Relaxed structures: Rh2CuAl3

In Rh2CuAl3, every Cu atom was replaced by Pd, Ir or Pt. Each began in the structure of Rh2CuAl3, and the atoms and the lattice relaxed within its symmetry.

Rh2CuAl3 (P4/mmm), relaxed in LAK (VASP):
{"group": "P4/mmm", "cell": {"a": 2.989, "c": 9.067}, "sites": [["Al", "1d", 0.5, 0.5, 0.5], ["Al", "2h", 0.5, 0.5, 0.1654], ["Cu", "1a", 0, 0, 0], ["Rh", "2g", 0, 0, 0.3309]]}

Rh2PdAl3 (P4/mmm), relaxed in LAK (VASP):
{"group": "P4/mmm", "cell": {"a": 2.966, "c": 9.568}, "sites": [["Al", "1d", 0.5, 0.5, 0.5], ["Al", "2h", 0.5, 0.5, 0.1767], ["Pd", "1a", 0, 0, 0], ["Rh", "2g", 0, 0, 0.3378]]}

Rh2PdAl3 (P4/mmm), relaxed in optB88-vdW (SIESTA):
{"group": "P4/mmm", "cell": {"a": 2.974, "c": 9.59}, "sites": [["Al", "1d", 0.5, 0.5, 0.5], ["Al", "2h", 0.5, 0.5, 0.1753], ["Pd", "1a", 0, 0, 0], ["Rh", "2g", 0, 0, 0.3372]]}

Rh2IrAl3 (P4/mmm), relaxed in LAK (VASP):
{"group": "P4/mmm", "cell": {"a": 3.003, "c": 9.024}, "sites": [["Al", "1d", 0.5, 0.5, 0.5], ["Al", "2h", 0.5, 0.5, 0.1672], ["Ir", "1a", 0, 0, 0], ["Rh", "2g", 0, 0, 0.3337]]}

Rh2IrAl3 (P4/mmm), relaxed in optB88-vdW (SIESTA):
{"group": "P4/mmm", "cell": {"a": 3.022, "c": 9.074}, "sites": [["Al", "1d", 0.5, 0.5, 0.5], ["Al", "2h", 0.5, 0.5, 0.1688], ["Ir", "1a", 0, 0, 0], ["Rh", "2g", 0, 0, 0.3343]]}

Rh2PtAl3 (P4/mmm), relaxed in PBEsol (our DFT code):
{"group": "P4/mmm", "cell": {"a": 3.051, "c": 8.728}, "sites": [["Al", "1d", 0.5, 0.5, 0.5], ["Al", "2h", 0.5, 0.5, 0.1718], ["Pt", "1a", 0, 0, 0], ["Rh", "2g", 0, 0, 0.3329]]}

Rh2PtAl3 (P4/mmm), relaxed in LAK (VASP):
{"group": "P4/mmm", "cell": {"a": 3.077, "c": 8.832}, "sites": [["Al", "1d", 0.5, 0.5, 0.5], ["Al", "2h", 0.5, 0.5, 0.1698], ["Pt", "1a", 0, 0, 0], ["Rh", "2g", 0, 0, 0.3324]]}

Rh2PtAl3 (P4/mmm), relaxed in optB88-vdW (SIESTA):
{"group": "P4/mmm", "cell": {"a": 3.103, "c": 8.853}, "sites": [["Al", "1d", 0.5, 0.5, 0.5], ["Al", "2h", 0.5, 0.5, 0.172], ["Pt", "1a", 0, 0, 0], ["Rh", "2g", 0, 0, 0.333]]}

Rh2PtAl3 (P4/mmm), held on the lattice of Rh2CuAl3, relaxed in r2SCAN (our DFT code):
{"group": "P4/mmm", "cell": {"a": 2.959, "c": 8.995}, "sites": [["Al", "1d", 0.5, 0.5, 0.5], ["Al", "2h", 0.5, 0.5, 0.1729], ["Pt", "1a", 0, 0, 0], ["Rh", "2g", 0, 0, 0.3347]]}

Rh2PtAl3 (P4/mmm), held on the lattice of Rh2CuAl3, relaxed in PBEsol (our DFT code):
{"group": "P4/mmm", "cell": {"a": 2.953, "c": 8.986}, "sites": [["Al", "1d", 0.5, 0.5, 0.5], ["Al", "2h", 0.5, 0.5, 0.1731], ["Pt", "1a", 0, 0, 0], ["Rh", "2g", 0, 0, 0.3348]]}

Rh2PtAl3 (P4/mmm), held on the lattice of Rh2CuAl3, relaxed in LAK (VASP):
{"group": "P4/mmm", "cell": {"a": 2.989, "c": 9.067}, "sites": [["Al", "1d", 0.5, 0.5, 0.5], ["Al", "2h", 0.5, 0.5, 0.1711], ["Pt", "1a", 0, 0, 0], ["Rh", "2g", 0, 0, 0.334]]}

Rh2PtAl3 (P4/mmm), held on the lattice of Rh2CuAl3, relaxed in optB88-vdW (SIESTA):
{"group": "P4/mmm", "cell": {"a": 2.998, "c": 9.142}, "sites": [["Al", "1d", 0.5, 0.5, 0.5], ["Al", "2h", 0.5, 0.5, 0.1732], ["Pt", "1a", 0, 0, 0], ["Rh", "2g", 0, 0, 0.3351]]}
